Relaxed structures: GdCl3

Films of GdCl3 with (0001) faces were cut to different thicknesses. Each has the bulk's composition, and bare surfaces. The in-plane lattice was held at the bulk's, and all atoms relaxed.

GdCl3 (P63/m), spin-polarized, relaxed in PBEsol (VASP):
{"group": "P6_3/m", "cell": {"a": 7.319, "c": 4.045}, "sites": [["Cl", "6h", 0.0877, 0.3899, 0.75], ["Gd", "2c", "1/3", "2/3", 0.25]]}

The (0001) surface of GdCl3 (P63/m), 4.0 Å film, spin-polarized, relaxed in PBEsol (VASP):
8
Lattice="7.3187 0 0 -3.6594 6.3382 0 0 0 15.0226" pbc="T T F"
Cl 2.936 0 6.016
Cl -1.468 2.543 6.016
Cl 2.191 3.795 6.016
Gd 3.659 2.113 7.511
Gd 0 4.225 7.511
Cl 4.382 0 9.006
Cl 1.468 2.543 9.006
Cl -2.191 3.795 9.006

The (0001) surface of GdCl3 (P63/m), 6.1 Å film, spin-polarized, relaxed in PBEsol (VASP):
12
Lattice="7.3187 0 0 -3.6594 6.3382 0 0 0 17.0453" pbc="T T F"
Cl -1.114 2.615 6.279
Cl 1.951 4.065 6.279
Cl -0.837 5.996 6.279
Gd 3.659 2.113 6.697
Cl 4.915 0.48 8.523
Cl 1.617 1.841 8.523
Cl 4.445 4.017 8.523
Gd 0 4.225 8.523
Gd 3.659 2.113 10.348
Cl -1.114 2.615 10.767
Cl 1.951 4.065 10.767
Cl -0.837 5.996 10.767

The (0001) surface of GdCl3 (P63/m), 8.1 Å film, spin-polarized, relaxed in PBEsol (VASP):
16
Lattice="7.3187 0 0 -3.6594 6.3382 0 0 0 19.0679" pbc="T T F"
Cl 2.936 0 4.669
Cl -1.468 2.543 4.669
Cl 2.191 3.795 4.669
Gd 3.659 2.113 6.164
Gd 0 4.225 6.164
Cl 4.388 0 7.656
Cl 1.465 2.538 7.656
Cl -2.194 3.801 7.656
Cl 2.93 0 11.412
Cl -1.465 2.538 11.412
Cl 2.194 3.801 11.412
Gd 3.659 2.113 12.904
Gd 0 4.225 12.904
Cl 4.383 0 14.399
Cl 1.468 2.543 14.399
Cl -2.191 3.795 14.399
